Relaxed structures: Zn3CdSn8

In Zn3CdSn8, every Cd atom was replaced by Ir, Pt or Hg. Each began in the structure of Zn3CdSn8, and the atoms and the lattice relaxed within its symmetry.

Zn3CdSn8 (Pm-3m), relaxed in r2SCAN (our DFT code):
{"group": "Pm-3m", "cell": {"a": 6.769}, "sites": [["Cd", "1a", 0, 0, 0], ["Sn", "8g", 0.2587, 0.2587, 0.2587], ["Zn", "3c", 0, 0.5, 0.5]]}

Zn3CdSn8 (Pm-3m), relaxed in PBEsol (our DFT code):
{"group": "Pm-3m", "cell": {"a": 6.717}, "sites": [["Cd", "1a", 0, 0, 0], ["Sn", "8g", 0.2578, 0.2578, 0.2578], ["Zn", "3c", 0, 0.5, 0.5]]}

Zn3CdSn8 (Pm-3m), relaxed in vdW-DF3-opt1 (Quantum ESPRESSO):
{"group": "Pm-3m", "cell": {"a": 6.725}, "sites": [["Cd", "1a", 0, 0, 0], ["Sn", "8g", 0.2582, 0.2582, 0.2582], ["Zn", "3c", 0, 0.5, 0.5]]}

Zn3CdSn8 (Pm-3m), relaxed in optB88-vdW (VASP):
{"group": "Pm-3m", "cell": {"a": 6.848}, "sites": [["Cd", "1a", 0, 0, 0], ["Sn", "8g", 0.2582, 0.2582, 0.2582], ["Zn", "3c", 0, 0.5, 0.5]]}

Zn3CdSn8 (Pm-3m), relaxed in r2SCAN+SOC (our DFT code):
{"group": "Pm-3m", "cell": {"a": 6.768}, "sites": [["Cd", "1a", 0, 0, 0], ["Sn", "8g", 0.2588, 0.2588, 0.2588], ["Zn", "3c", 0, 0.5, 0.5]]}

Zn3CdSn8 (Pm-3m), relaxed in HSE06 (our DFT code):
{"group": "Pm-3m", "cell": {"a": 6.795}, "sites": [["Cd", "1a", 0, 0, 0], ["Sn", "8g", 0.2586, 0.2586, 0.2586], ["Zn", "3c", 0, 0.5, 0.5]]}

Zn3CdSn8 (Pm-3m), relaxed in HISS (our DFT code):
{"group": "Pm-3m", "cell": {"a": 6.769}, "sites": [["Cd", "1a", 0, 0, 0], ["Sn", "8g", 0.2589, 0.2589, 0.2589], ["Zn", "3c", 0, 0.5, 0.5]]}

Zn3CdSn8 (Pm-3m), relaxed in LDA (CP2K):
{"group": "Pm-3m", "cell": {"a": 6.657}, "sites": [["Cd", "1a", 0, 0, 0], ["Sn", "8g", 0.2584, 0.2584, 0.2584], ["Zn", "3c", 0, 0.5, 0.5]]}

Zn3IrSn8 (Pm-3m), relaxed in PBEsol (our DFT code):
{"group": "Pm-3m", "cell": {"a": 6.559}, "sites": [["Ir", "1a", 0, 0, 0], ["Sn", "8g", 0.2447, 0.2447, 0.2447], ["Zn", "3c", 0, 0.5, 0.5]]}

Zn3IrSn8 (Pm-3m), relaxed in vdW-DF3-opt1 (Quantum ESPRESSO):
{"group": "Pm-3m", "cell": {"a": 6.564}, "sites": [["Ir", "1a", 0, 0, 0], ["Sn", "8g", 0.245, 0.245, 0.245], ["Zn", "3c", 0, 0.5, 0.5]]}

Zn3IrSn8 (Pm-3m), relaxed in optB88-vdW (VASP):
{"group": "Pm-3m", "cell": {"a": 6.687}, "sites": [["Ir", "1a", 0, 0, 0], ["Sn", "8g", 0.2438, 0.2438, 0.2438], ["Zn", "3c", 0, 0.5, 0.5]]}

Zn3IrSn8 (Pm-3m), relaxed in r2SCAN+SOC (our DFT code):
{"group": "Pm-3m", "cell": {"a": 6.599}, "sites": [["Ir", "1a", 0, 0, 0], ["Sn", "8g", 0.2443, 0.2443, 0.2443], ["Zn", "3c", 0, 0.5, 0.5]]}

Zn3IrSn8 (Pm-3m), relaxed in HSE06 (our DFT code):
{"group": "Pm-3m", "cell": {"a": 6.618}, "sites": [["Ir", "1a", 0, 0, 0], ["Sn", "8g", 0.243, 0.243, 0.243], ["Zn", "3c", 0, 0.5, 0.5]]}

Zn3PtSn8 (Pm-3m), relaxed in PBEsol (our DFT code):
{"group": "Pm-3m", "cell": {"a": 6.587}, "sites": [["Pt", "1a", 0, 0, 0], ["Sn", "8g", 0.2469, 0.2469, 0.2469], ["Zn", "3c", 0, 0.5, 0.5]]}

Zn3PtSn8 (Pm-3m), relaxed in vdW-DF3-opt1 (Quantum ESPRESSO):
{"group": "Pm-3m", "cell": {"a": 6.594}, "sites": [["Pt", "1a", 0, 0, 0], ["Sn", "8g", 0.2473, 0.2473, 0.2473], ["Zn", "3c", 0, 0.5, 0.5]]}

Zn3PtSn8 (Pm-3m), relaxed in optB88-vdW (VASP):
{"group": "Pm-3m", "cell": {"a": 6.713}, "sites": [["Pt", "1a", 0, 0, 0], ["Sn", "8g", 0.2461, 0.2461, 0.2461], ["Zn", "3c", 0, 0.5, 0.5]]}

Zn3PtSn8 (Pm-3m), relaxed in r2SCAN+SOC (our DFT code):
{"group": "Pm-3m", "cell": {"a": 6.629}, "sites": [["Pt", "1a", 0, 0, 0], ["Sn", "8g", 0.2463, 0.2463, 0.2463], ["Zn", "3c", 0, 0.5, 0.5]]}

Zn3PtSn8 (Pm-3m), relaxed in HSE06 (our DFT code):
{"group": "Pm-3m", "cell": {"a": 6.652}, "sites": [["Pt", "1a", 0, 0, 0], ["Sn", "8g", 0.2453, 0.2453, 0.2453], ["Zn", "3c", 0, 0.5, 0.5]]}

Zn3PtSn8 (Pm-3m), relaxed in HISS (our DFT code):
{"group": "Pm-3m", "cell": {"a": 6.623}, "sites": [["Pt", "1a", 0, 0, 0], ["Sn", "8g", 0.2453, 0.2453, 0.2453], ["Zn", "3c", 0, 0.5, 0.5]]}

Zn3HgSn8 (Pm-3m), relaxed in PBEsol (our DFT code):
{"group": "Pm-3m", "cell": {"a": 6.725}, "sites": [["Hg", "1a", 0, 0, 0], ["Sn", "8g", 0.2578, 0.2578, 0.2578], ["Zn", "3c", 0, 0.5, 0.5]]}

Zn3HgSn8 (Pm-3m), relaxed in vdW-DF3-opt1 (Quantum ESPRESSO):
{"group": "Pm-3m", "cell": {"a": 6.736}, "sites": [["Hg", "1a", 0, 0, 0], ["Sn", "8g", 0.2582, 0.2582, 0.2582], ["Zn", "3c", 0, 0.5, 0.5]]}

Zn3HgSn8 (Pm-3m), relaxed in optB88-vdW (VASP):
{"group": "Pm-3m", "cell": {"a": 6.86}, "sites": [["Hg", "1a", 0, 0, 0], ["Sn", "8g", 0.2583, 0.2583, 0.2583], ["Zn", "3c", 0, 0.5, 0.5]]}

Zn3HgSn8 (Pm-3m), relaxed in r2SCAN+SOC (our DFT code):
{"group": "Pm-3m", "cell": {"a": 6.77}, "sites": [["Hg", "1a", 0, 0, 0], ["Sn", "8g", 0.2578, 0.2578, 0.2578], ["Zn", "3c", 0, 0.5, 0.5]]}

Zn3HgSn8 (Pm-3m), relaxed in HSE06 (our DFT code):
{"group": "Pm-3m", "cell": {"a": 6.8}, "sites": [["Hg", "1a", 0, 0, 0], ["Sn", "8g", 0.2577, 0.2577, 0.2577], ["Zn", "3c", 0, 0.5, 0.5]]}

Zn3HgSn8 (Pm-3m), relaxed in HISS (our DFT code):
{"group": "Pm-3m", "cell": {"a": 6.773}, "sites": [["Hg", "1a", 0, 0, 0], ["Sn", "8g", 0.2579, 0.2579, 0.2579], ["Zn", "3c", 0, 0.5, 0.5]]}

Zn3HgSn8 (Pm-3m), relaxed in LDA (CP2K):
{"group": "Pm-3m", "cell": {"a": 6.663}, "sites": [["Hg", "1a", 0, 0, 0], ["Sn", "8g", 0.2583, 0.2583, 0.2583], ["Zn", "3c", 0, 0.5, 0.5]]}
